Relaxed structures from a DFT study of Se on Ge's site in GeSi (F-43m)

They can include metastable forms and reference structures, such as a clean host or a free molecule. Learned potentials proposed many of the starting structures, and made any amorphous part.

A periodic cell (Ge26SeSi27), relaxed in HSE06:
54
Lattice="-8.3202 0 8.3202 0 8.3202 8.3202 -8.3202 8.3202 0" pbc="T T T"
Ge -2.757 2.752 0.025
Se -8.287 8.271 0.015
Ge -2.824 0.008 2.818
Ge -0.011 2.765 2.766
Ge -5.541 8.283 2.763
Si -4.154 4.159 4.15
Si -6.943 6.924 4.153
Si -9.713 9.71 4.16
Ge -5.489 0.014 5.485
Ge -8.287 2.754 5.549
Ge -5.543 5.539 5.534
Ge -8.32 8.317 5.539
Ge -11.074 11.111 5.547
Ge -5.535 11.072 5.541
Ge -2.754 8.269 5.552
Si -6.926 4.174 6.926
Si -9.706 6.93 6.919
Si -4.163 6.917 6.939
Si -12.46 9.714 6.911
Si -6.929 9.704 6.929
Si -9.69 12.509 6.936
Ge -5.537 2.77 8.289
Ge -8.314 5.551 8.312
Ge -11.085 8.318 8.306
Ge -5.542 8.315 8.318
Ge -8.313 11.095 8.312
Ge -11.105 13.853 8.332
Si -9.697 4.173 9.702
Si -12.468 6.924 9.684
Si -6.921 6.93 9.706
Si -9.696 9.705 9.695
Si -4.17 9.712 9.716
Si -15.202 9.777 9.735
Si -12.479 12.459 9.706
Si -6.938 12.514 9.686
Si -9.862 15.228 9.827
Ge -11.087 5.54 11.084
Ge -8.308 8.317 11.084
Ge -11.086 11.073 11.088
Ge -5.556 11.114 11.072
Ge -13.866 13.843 11.084
Ge -8.34 13.864 11.09
Si -9.683 6.918 12.466
Si -12.465 9.688 12.48
Si -6.913 9.713 12.459
Si -15.242 12.457 12.47
Si -9.699 12.458 12.48
Si -12.476 15.221 12.475
Ge -16.608 13.857 13.848
Ge -11.083 13.84 13.862
Si -15.104 15.224 15.092
Si -9.715 9.73 15.238
Si -12.46 12.453 15.248
Ge -13.847 13.859 16.608

A periodic cell (Ge26SeSi27, charge +2), relaxed in DD-RSH-CAM:
54
Lattice="-8.3202 0 8.3202 0 8.3202 8.3202 -8.3202 8.3202 0" pbc="T T T"
Ge -2.789 2.792 0.032
Ge -5.533 5.533 0.05
Ge -2.78 0.027 2.782
Ge -5.536 2.758 2.782
Ge -0.033 2.79 2.788
Ge -8.269 5.53 2.79
Ge -2.776 5.523 2.779
Ge -5.524 8.266 2.797
Si -4.156 4.147 4.162
Si -6.93 6.934 4.195
Si -9.698 9.702 4.177
Ge -5.54 0.028 5.539
Ge -8.285 2.794 5.528
Ge -5.538 5.522 5.545
Ge -0.046 5.534 5.534
Ge -2.796 8.27 5.523
Ge -11.098 11.078 5.544
Ge -11.091 5.562 5.552
Ge -8.316 8.319 5.56
Ge -5.557 11.092 5.556
Si -6.942 4.184 6.944
Si -9.705 6.944 6.936
Si -4.188 6.937 6.934
Si -12.465 9.702 6.943
Si -6.935 9.712 6.937
Si -9.707 12.455 6.932
Se -8.322 0.042 8.316
Ge -5.533 2.79 8.289
Ge -2.786 5.533 8.275
Ge -8.32 5.564 8.32
Ge -11.082 8.319 8.323
Ge -5.558 8.32 8.318
Ge -8.319 11.084 8.321
Si -9.697 4.183 9.697
Si -12.448 6.935 9.71
Si -6.935 6.945 9.704
Si -9.705 9.712 9.704
Si -4.173 9.701 9.699
Si -12.475 12.497 9.726
Si -6.928 12.451 9.712
Si -15.173 9.775 9.788
Si -9.764 15.181 9.772
Ge -5.553 5.56 11.089
Ge -8.324 8.32 11.08
Ge -11.086 11.093 11.082
Si -9.706 6.937 12.45
Si -12.482 9.744 12.479
Si -6.941 9.701 12.463
Si -15.233 12.495 12.487
Si -9.732 12.497 12.473
Si -12.482 15.249 12.48
Si -9.788 9.784 15.167
Si -12.489 12.497 15.232
Si -15.195 15.188 15.198

A periodic cell (Ge26SeSi27, charge +1, net moment 1 μB), relaxed in DD-RSH-CAM:
54
Lattice="-8.3202 0 8.3202 0 8.3202 8.3202 -8.3202 8.3202 0" pbc="T T T"
Ge -2.779 2.78 0.03
Ge -5.533 5.537 0.012
Ge -2.804 0.022 2.804
Ge -5.548 2.779 2.772
Ge -0.026 2.782 2.781
Ge -8.308 5.538 2.786
Ge -2.776 5.534 2.776
Ge -5.538 8.28 2.782
Si -4.158 4.156 4.162
Si -6.939 6.931 4.178
Si -9.707 9.708 4.174
Ge -5.518 0.023 5.516
Ge -8.291 2.78 5.541
Ge -11.091 5.548 5.549
Ge -5.543 5.534 5.545
Ge -0.012 5.538 5.533
Ge -2.778 8.277 5.541
Ge -8.319 8.32 5.554
Ge -11.088 11.098 5.55
Ge -5.55 11.088 5.551
Si -6.938 4.181 6.939
Si -9.709 6.941 6.931
Si -4.177 6.931 6.941
Si -12.465 9.709 6.932
Si -6.935 9.712 6.937
Si -9.702 12.485 6.94
Ge -5.538 2.783 8.293
Ge -2.79 5.536 8.309
Ge -8.32 5.561 8.319
Se -16.633 8.322 8.327
Ge -11.087 8.321 8.32
Ge -5.553 8.322 8.321
Ge -8.319 11.092 8.321
Si -9.7 4.181 9.703
Si -12.463 6.932 9.701
Si -6.933 6.942 9.708
Si -9.705 9.713 9.704
Si -4.175 9.71 9.71
Si -12.483 12.482 9.72
Si -6.936 12.485 9.704
Si -15.195 9.779 9.763
Si -9.821 15.204 9.811
Ge -5.553 5.548 11.089
Ge -8.32 8.322 11.086
Ge -11.091 11.088 11.089
Si -9.699 6.931 12.462
Si -12.478 9.72 12.482
Si -6.931 9.71 12.465
Si -15.242 12.481 12.479
Si -9.719 12.481 12.482
Si -12.482 15.243 12.48
Si -15.148 15.206 15.143
Si -9.755 9.764 15.207
Si -12.477 12.481 15.242

A periodic cell (Ge26SeSi27), relaxed in DD-RSH-CAM:
54
Lattice="-8.3202 0 8.3202 0 8.3202 8.3202 -8.3202 8.3202 0" pbc="T T T"
Ge -2.757 2.752 0.025
Se -8.287 8.271 0.015
Ge -2.824 0.008 2.818
Ge -0.011 2.765 2.766
Ge -5.541 8.283 2.763
Si -4.154 4.159 4.15
Si -6.943 6.924 4.153
Si -9.713 9.71 4.16
Ge -5.489 0.014 5.485
Ge -8.287 2.754 5.549
Ge -5.543 5.539 5.534
Ge -8.32 8.317 5.539
Ge -11.074 11.111 5.547
Ge -5.535 11.072 5.541
Ge -2.754 8.269 5.552
Si -6.926 4.174 6.926
Si -9.706 6.93 6.919
Si -4.163 6.917 6.939
Si -12.46 9.714 6.911
Si -6.929 9.704 6.929
Si -9.69 12.509 6.936
Ge -5.537 2.77 8.289
Ge -8.314 5.551 8.312
Ge -11.085 8.318 8.306
Ge -5.542 8.315 8.318
Ge -8.313 11.095 8.312
Ge -11.105 13.853 8.332
Si -9.697 4.173 9.702
Si -12.468 6.924 9.684
Si -6.921 6.93 9.706
Si -9.696 9.705 9.695
Si -4.17 9.712 9.716
Si -15.202 9.777 9.735
Si -12.479 12.459 9.706
Si -6.938 12.514 9.686
Si -9.862 15.228 9.827
Ge -11.087 5.54 11.084
Ge -8.308 8.317 11.084
Ge -11.086 11.073 11.088
Ge -5.556 11.114 11.072
Ge -13.866 13.843 11.084
Ge -8.34 13.864 11.09
Si -9.683 6.918 12.466
Si -12.465 9.688 12.48
Si -6.913 9.713 12.459
Si -15.242 12.457 12.47
Si -9.699 12.458 12.48
Si -12.476 15.221 12.475
Ge -16.608 13.857 13.848
Ge -11.083 13.84 13.862
Si -15.104 15.224 15.092
Si -9.715 9.73 15.238
Si -12.46 12.453 15.248
Ge -13.847 13.859 16.608
